BaScZn4 (Pmmm)

This crystal was built from CaScZn4 (Pmmm) by replacing Ca by Ba.

We optimised the atoms and lattice with plane-wave PBEsol, keeping the symmetry. For comparison we relaxed it with the hybrid HSE06, the machine-learned potential PET-OMat-S and r2SCAN.

Computing times, on virtual CPUs of a shared AMD EPYC server
Method | k-points | One run
PBEsol | 11×8×5 | 39 s on 1 CPU
r2SCAN | 11×8×5 | 36 s on 1 CPU
HSE06 | 9×7×4 | 45 s on 4 CPUs
PET-OMat-S | n/a | under 1 s on 1 CPU
One run is the wall time to compute the 6-atom cell from scratch, at fixed geometry with those k-points, plus any analysis of its bands, orbitals and charges, which differs between methods.

A machine-learned potential finds that this structure, once disturbed, distorts and gains at least 20 meV per atom. HSE06 tends to make a metal's bands too wide and its moments too large, so a GGA is often nearer to measurement. The density of states is a broadened average over interpolated bands, and can be 20% or more from the value at the Fermi level itself.

Property | Method and value
Formation energy (eV/atom) | PBEsol gives −0.180, HSE06 gives −0.175, PET-OMat-S gives −0.186, r2SCAN gives −0.201
Volume per atom (Å³) | PBEsol gives 20.64, HSE06 gives 22.11, PET-OMat-S gives 22.34, r2SCAN gives 21.71
Bulk modulus (GPa) | PBEsol gives 47, HSE06 gives 42, PET-OMat-S gives 43, r2SCAN gives 45
Density of states at E_F (states/eV per atom) | PBEsol gives 0.71, HSE06 gives 0.55, r2SCAN gives 0.68
Shear modulus (GPa) | PBEsol gives 26, HSE06 gives 24, PET-OMat-S gives 23, r2SCAN gives 23
Debye temperature from elasticity (K) | PBEsol gives 252, HSE06 gives 247, PET-OMat-S gives 240, r2SCAN gives 241

It has no band gap in PBEsol, and the states at the Fermi level are mainly Sc d and Zn p. It has none in HSE06 either.

At 0 K, PBEsol finds no imaginary vibration at the zone centre, though PET-OMat-S finds it unstable, with imaginary vibration in a supercell of 48 atoms (down to 43i cm⁻¹).

The crystal is orthorhombic (Pmmm). Its primitive cell in fractional coordinates:
a, b, c = 3.293, 4.447, 8.459 Å; α, β, γ = 90°, 90°, 90°
Ba 0 0 0
Sc 0 0.5 0.5
Zn 0.5 0 0.3559
Zn 0.5 0 0.6441
Zn 0.5 0.5 0.218
Zn 0.5 0.5 0.782